Monoclinic Au4O3S3 from first principles

The starting structure is that of Au2O3 (Fdd2), with half of the O replaced by S in one ordered arrangement.

Method
The geometry is from LDA (VASP, 520 eV cutoff) under symmetry constraints. Values from the machine-learned potential MACE-MPA-0 follow a separate relaxation.

Computing times, on virtual CPUs of a shared server
Method | k-points | One run
LDA (VASP) | 7×7×4 | 6.9 min on 1 CPU
MACE-MPA-0 | n/a | under 1 s on 1 CPU
One run is the wall time to compute the 10-atom cell from scratch, at fixed geometry with those k-points, plus any analysis of its bands, orbitals and charges, which differs between methods.

The formation energy's elemental references include the S8 molecule.

Properties
Band gap (eV): LDA gives 0.24
Formation energy (eV/atom): LDA gives −0.214, MACE-MPA-0 gives −0.032
Volume per atom (Å³): LDA gives 16.24, MACE-MPA-0 gives 18.01
Bulk modulus (GPa): LDA gives 82, MACE-MPA-0 gives 45
Shear modulus (GPa): LDA gives 28, MACE-MPA-0 gives 17

In GPAW, LDA gives a formation energy of −0.119 eV/atom.

Stability
At 0 K, LDA finds no imaginary vibration at the zone centre.

Structure
The crystal is monoclinic (C2). Its primitive cell in JSON:
{"lattice_angstrom": [[5.4135, -2.2479, 0.1082], [5.4135, 2.2479, 0.1082], [-5.281, 0.0, 6.5671]], "species": ["O", "O", "O", "S", "S", "S", "Au", "Au", "Au", "Au"], "fractional": [[0.4762, 0.5238, 0.0], [0.0328, 0.3322, 0.3478], [0.6678, 0.9672, 0.6522], [0.1398, 0.8602, 0.5], [0.5002, 0.1934, 0.1829], [0.8066, 0.4998, 0.8171], [0.5965, 0.0597, 0.9055], [0.9403, 0.4035, 0.0945], [0.5874, 0.6117, 0.4115], [0.3883, 0.4126, 0.5885]]}